Relaxed structures: Cs2PtBr6

The outermost plane of Br on both faces of a (110) film of Cs2PtBr6 was replaced by F, Cl or I. The film has 18 atoms in its cell. They relaxed, at the in-plane lattice that an earlier step gave it.

A (110) film of Cs2PtBr6, about 8 Å thick (on the ordered crystal's own axes), relaxed in PBE (VASP):
18
Lattice="7.8164 0 0 0 11.054 0 0 0 20.4504" pbc="T T F"
Br 2.14 5.527 6.632
Br 5.676 5.527 6.632
Cs 0 2.981 8.406
Br 3.908 3.018 8.37
Pt 3.908 5.527 8.395
Br 3.908 8.036 8.37
Cs 0 8.073 8.406
Br 1.761 0 10.246
Br 6.055 0 10.246
Br 2.147 5.527 10.204
Br 5.669 5.527 10.204
Cs 3.908 2.546 12.044
Cs 3.908 8.508 12.044
Pt 0 0 12.056
Br 0 2.509 12.081
Br 0 8.545 12.081
Br 1.768 0 13.819
Br 6.049 0 13.819

A (110) film of Cs2PtBr6, about 8 Å thick (on the ordered crystal's own axes), with F for the outermost Br, relaxed in PBE (VASP):
18
Lattice="7.8164 0 0 0 11.054 0 0 0 20.188" pbc="T T F"
F 2.399 5.527 7.284
F 5.417 5.527 7.284
Cs 0 3.345 8.117
Cs 0 7.709 8.117
Br 3.908 3.042 8.511
Br 3.908 8.012 8.511
Pt 3.908 5.527 8.65
Br 1.748 0 9.812
Br 6.068 0 9.812
Br 2.16 5.527 10.376
Br 5.656 5.527 10.376
Pt 0 0 11.538
Br 0 2.485 11.677
Br 0 8.569 11.677
Cs 3.908 2.182 12.071
Cs 3.908 8.872 12.071
F 1.509 0 12.904
F 6.307 0 12.904

A (110) film of Cs2PtBr6, about 8 Å thick (on the ordered crystal's own axes), with Cl for the outermost Br, relaxed in PBE (VASP):
18
Lattice="7.8164 0 0 0 11.054 0 0 0 20.188" pbc="T T F"
Cl 2.224 5.527 6.714
Cl 5.592 5.527 6.714
Cs 0 3.066 8.212
Cs 0 7.988 8.212
Br 3.908 3.019 8.322
Br 3.908 8.035 8.322
Pt 3.908 5.527 8.362
Br 1.752 0 10.035
Br 6.064 0 10.035
Br 2.156 5.527 10.153
Br 5.661 5.527 10.153
Pt 0 0 11.826
Br 0 2.508 11.866
Br 0 8.546 11.866
Cs 3.908 2.461 11.976
Cs 3.908 8.593 11.976
Cl 1.684 0 13.474
Cl 6.132 0 13.474

A (110) film of Cs2PtBr6, about 8 Å thick (on the ordered crystal's own axes), with I for the outermost Br, relaxed in PBE (VASP):
18
Lattice="7.8164 0 0 0 11.054 0 0 0 20.188" pbc="T T F"
I 2.044 5.527 6.218
I 5.773 5.527 6.218
Br 3.908 3.016 8.118
Pt 3.908 5.527 8.119
Br 3.908 8.038 8.118
Cs 0 2.879 8.377
Cs 0 8.175 8.377
Br 2.13 5.527 9.971
Br 5.687 5.527 9.971
Br 1.779 0 10.217
Br 6.038 0 10.217
Cs 3.908 2.648 11.811
Cs 3.908 8.406 11.811
Pt 0 0 12.069
Br 0 2.511 12.07
Br 0 8.543 12.07
I 1.864 0 13.97
I 5.952 0 13.97
